Relaxed structures: In4P3Sb

In In4P3Sb, a fraction x of the In atoms was replaced by Al. Every composition used one cell of 8 atoms with 4 of these sites, and the atoms and the lattice relaxed.

In4P3Sb (Pmm2), relaxed in LDA (our DFT code):
{"group": "Pmm2", "cell": {"a": 4.223, "b": 8.476, "c": 5.97}, "sites": [["In", "1c", 0.5, 0, 0.5117], ["In", "1d", 0.5, 0.5, 0.4609], ["In", "2g", 0, 0.2322, 0.0123], ["P", "1a", 0, 0, 0.7497], ["P", "2h", 0.5, 0.2389, 0.2508], ["Sb", "1b", 0, 0.5, 0.7516]]}

In4P3Sb (Pmm2), relaxed in HISS+SOC (our DFT code):
{"group": "Pmm2", "cell": {"a": 4.249, "b": 8.516, "c": 6.015}, "sites": [["In", "1c", 0.5, 0, 0.5116], ["In", "1d", 0.5, 0.5, 0.4622], ["In", "2g", 0, 0.2325, 0.0121], ["P", "1a", 0, 0, 0.7501], ["P", "2h", 0.5, 0.239, 0.2505], ["Sb", "1b", 0, 0.5, 0.7508]]}

AlIn3P3Sb (Pm), relaxed in PBEsol (VASP):
{"group": "Pm", "cell": {"a": 5.912, "b": 4.185, "c": 8.423, "beta": 90.3}, "sites": [["Al", "1a", 0.0129, 0, 0.2302], ["In", "1a", 0.0116, 0, 0.7686], ["In", "1b", 0.4595, 0.5, 0.4937], ["In", "1b", 0.5121, 0.5, 0.0083], ["P", "1a", 0.7607, 0, 0.0127], ["P", "1b", 0.2235, 0.5, 0.2369], ["P", "1b", 0.2584, 0.5, 0.7611], ["Sb", "1a", 0.7612, 0, 0.4885]]}

Al2In2P3Sb (Pmm2), relaxed in HSE06 (our DFT code):
{"group": "Pmm2", "cell": {"a": 4.144, "b": 8.238, "c": 5.841}, "sites": [["Al", "1c", 0.5, 0, 0.5107], ["Al", "1d", 0.5, 0.5, 0.4619], ["In", "2g", 0, 0.2317, 0.0135], ["P", "1a", 0, 0, 0.7271], ["P", "2h", 0.5, 0.2394, 0.2708], ["Sb", "1b", 0, 0.5, 0.7317]]}

Al2In2P3Sb (Pmm2), relaxed in PBEsol (VASP):
{"group": "Pmm2", "cell": {"a": 4.138, "b": 8.228, "c": 5.814}, "sites": [["Al", "1c", 0.5, 0, 0.5112], ["Al", "1d", 0.5, 0.5, 0.4601], ["In", "2g", 0, 0.231, 0.0139], ["P", "1a", 0, 0, 0.7265], ["P", "2h", 0.5, 0.239, 0.2708], ["Sb", "1b", 0, 0.5, 0.7327]]}

Al2In2P3Sb (Pmm2), relaxed in r2SCAN (our DFT code):
{"group": "Pmm2", "cell": {"a": 4.148, "b": 8.245, "c": 5.847}, "sites": [["Al", "1c", 0.5, 0, 0.5106], ["Al", "1d", 0.5, 0.5, 0.4618], ["In", "2g", 0, 0.2315, 0.0135], ["P", "1a", 0, 0, 0.7263], ["P", "2h", 0.5, 0.2394, 0.2713], ["Sb", "1b", 0, 0.5, 0.7316]]}

Al2In2P3Sb (Pmm2), relaxed in LDA (our DFT code):
{"group": "Pmm2", "cell": {"a": 4.104, "b": 8.162, "c": 5.76}, "sites": [["Al", "1c", 0.5, 0, 0.5111], ["Al", "1d", 0.5, 0.5, 0.4609], ["In", "2g", 0, 0.2313, 0.0137], ["P", "1a", 0, 0, 0.7269], ["P", "2h", 0.5, 0.2392, 0.2705], ["Sb", "1b", 0, 0.5, 0.7327]]}

Al2In2P3Sb (Pmm2), relaxed in HISS+SOC (our DFT code):
{"group": "Pmm2", "cell": {"a": 4.12, "b": 8.197, "c": 5.817}, "sites": [["Al", "1c", 0.5, 0, 0.5108], ["Al", "1d", 0.5, 0.5, 0.4618], ["In", "2g", 0, 0.2319, 0.0133], ["P", "1a", 0, 0, 0.7287], ["P", "2h", 0.5, 0.2393, 0.2698], ["Sb", "1b", 0, 0.5, 0.7325]]}

Al3InP3Sb (Pmm2), relaxed in HSE06 (our DFT code):
{"group": "Pmm2", "cell": {"a": 4.061, "b": 8.122, "c": 5.756}, "sites": [["Al", "1d", 0.5, 0.5, 0.4575], ["Al", "2g", 0, 0.2385, 0.0138], ["In", "1c", 0.5, 0, 0.5144], ["P", "1a", 0, 0, 0.7805], ["P", "2h", 0.5, 0.2505, 0.2391], ["Sb", "1b", 0, 0.5, 0.7417]]}

Al3InP3Sb (Pmm2), relaxed in PBEsol (VASP):
{"group": "Pmm2", "cell": {"a": 4.058, "b": 8.115, "c": 5.74}, "sites": [["Al", "1d", 0.5, 0.5, 0.4563], ["Al", "2g", 0, 0.2377, 0.0144], ["In", "1c", 0.5, 0, 0.5146], ["P", "1a", 0, 0, 0.7796], ["P", "2h", 0.5, 0.2497, 0.2392], ["Sb", "1b", 0, 0.5, 0.7423]]}

Al3InP3Sb (Pmm2), relaxed in r2SCAN (our DFT code):
{"group": "Pmm2", "cell": {"a": 4.064, "b": 8.13, "c": 5.761}, "sites": [["Al", "1d", 0.5, 0.5, 0.4576], ["Al", "2g", 0, 0.2383, 0.0139], ["In", "1c", 0.5, 0, 0.5142], ["P", "1a", 0, 0, 0.781], ["P", "2h", 0.5, 0.2507, 0.2389], ["Sb", "1b", 0, 0.5, 0.7418]]}

Al4P3Sb (Pmm2), relaxed in HSE06 (our DFT code):
{"group": "Pmm2", "cell": {"a": 3.989, "b": 7.996, "c": 5.628}, "sites": [["Al", "1c", 0.5, 0, 0.5121], ["Al", "1d", 0.5, 0.5, 0.4579], ["Al", "2g", 0, 0.2296, 0.0137], ["P", "1a", 0, 0, 0.7498], ["P", "2h", 0.5, 0.2375, 0.2506], ["Sb", "1b", 0, 0.5, 0.7514]]}

Al4P3Sb (Pmm2), relaxed in PBEsol (VASP):
{"group": "Pmm2", "cell": {"a": 3.987, "b": 7.993, "c": 5.619}, "sites": [["Al", "1c", 0.5, 0, 0.5126], ["Al", "1d", 0.5, 0.5, 0.4562], ["Al", "2g", 0, 0.2288, 0.0143], ["P", "1a", 0, 0, 0.7492], ["P", "2h", 0.5, 0.2371, 0.2507], ["Sb", "1b", 0, 0.5, 0.752]]}

Al4P3Sb (Pmm2), relaxed in r2SCAN (our DFT code):
{"group": "Pmm2", "cell": {"a": 3.992, "b": 8.003, "c": 5.633}, "sites": [["Al", "1c", 0.5, 0, 0.512], ["Al", "1d", 0.5, 0.5, 0.458], ["Al", "2g", 0, 0.2295, 0.0137], ["P", "1a", 0, 0, 0.7498], ["P", "2h", 0.5, 0.2376, 0.2506], ["Sb", "1b", 0, 0.5, 0.7515]]}

Al4P3Sb (Pmm2), relaxed in LDA (our DFT code):
{"group": "Pmm2", "cell": {"a": 3.957, "b": 7.931, "c": 5.577}, "sites": [["Al", "1c", 0.5, 0, 0.5124], ["Al", "1d", 0.5, 0.5, 0.4574], ["Al", "2g", 0, 0.2294, 0.0139], ["P", "1a", 0, 0, 0.7493], ["P", "2h", 0.5, 0.2374, 0.2507], ["Sb", "1b", 0, 0.5, 0.7518]]}

Al4P3Sb (Pmm2), relaxed in HISS+SOC (our DFT code):
{"group": "Pmm2", "cell": {"a": 3.972, "b": 7.963, "c": 5.617}, "sites": [["Al", "1c", 0.5, 0, 0.5122], ["Al", "1d", 0.5, 0.5, 0.4582], ["Al", "2g", 0, 0.2298, 0.0136], ["P", "1a", 0, 0, 0.7501], ["P", "2h", 0.5, 0.2376, 0.2506], ["Sb", "1b", 0, 0.5, 0.7511]]}
